Relaxed structures: Cu

The crystal structure of Cu was changed from hcp to fcc, Fd-3m or P-3m1. The composition was held, and the atoms and the lattice relaxed within each structure's symmetry.

Cu (Fd-3m), unstable to distortion according to a learned potential, relaxed in PBE (GPAW):
{"group": "Fd-3m", "origin": 2, "cell": {"a": 6.755}, "sites": [["Cu", "8a", 0.125, 0.125, 0.125], ["Cu", "16d", 0, 0, 0.5]]}
